Tetragonal Hf5ZrV2N8 from first principles

The starting structure is that of HfN (Fm-3m), with 1/8 of the Hf replaced by Zr and 1/4 of the Hf replaced by V in one ordered arrangement.

Our DFT code relaxed the cell in PBEsol, with our DFT code's soft PAW datasets, plane waves to 420 eV, Gaussian smearing of 0.1 eV. A copy was also relaxed with the machine-learned potential PET-OMat-S.

Computing times, on virtual CPUs of a shared AMD EPYC server
Method | k-points | One run
PBEsol (our DFT code) | 10×10×2 | 78 s on 1 CPU
r2SCAN (VASP) | 10×10×2 | not given
MGGAC (VASP) | 10×10×2 | not given
HSEsol (our DFT code) | 6×6×1 | 94 s on 2 CPUs
HSE06 (our DFT code) | 6×6×1 | 92 s on 2 CPUs
PET-OMat-S | n/a | under 1 s on 1 CPU
PBEsol+DMFT (w2dynamics) | 12×12×2 | not given
One run is the wall time to compute the 16-atom cell from scratch, at fixed geometry with those k-points, plus any analysis of its bands, orbitals and charges, which differs between methods. DMFT's k-points and times are for primitive cells, which can have fewer atoms, and one run covers its bands and all the iterations of its loop.

The density of states is a broadened average over interpolated bands, and can be 20% or more from the value at the Fermi level itself.

The crystal is tetragonal, P4mm (No. 99), with a = 3.137 Å, c = 17.656 Å. Its sites are N 1a (0, 0, 0.1310), 1b (1/2, 1/2, 0.2429), 1a (0, 0, 0.3659), 1b (1/2, 1/2, 0.4947), 1a (0, 0, 0.6243), 1b (1/2, 1/2, 0.7506), 1a (0, 0, 0.8823), 1b (1/2, 1/2, 0.0084); V 1b (1/2, 1/2, 0.1348), 1a (0, 0, 0.2400); Zr 1b (1/2, 1/2, 0.3631); Hf 1a (0, 0, 0.0122), 1a (0, 0, 0.4945), 1b (1/2, 1/2, 0.6225), 1a (0, 0, 0.7533), 1b (1/2, 1/2, 0.8796).

Property | Method and value
Formation energy (eV/atom) | PBEsol gives −1.648, PET-OMat-S gives −1.579
Density of states within 0.4 eV of E_F (states/eV per atom) | PBEsol gives 0.49

At 0 K, PBEsol finds it unstable, with imaginary vibration at the zone centre (down to 120i cm⁻¹).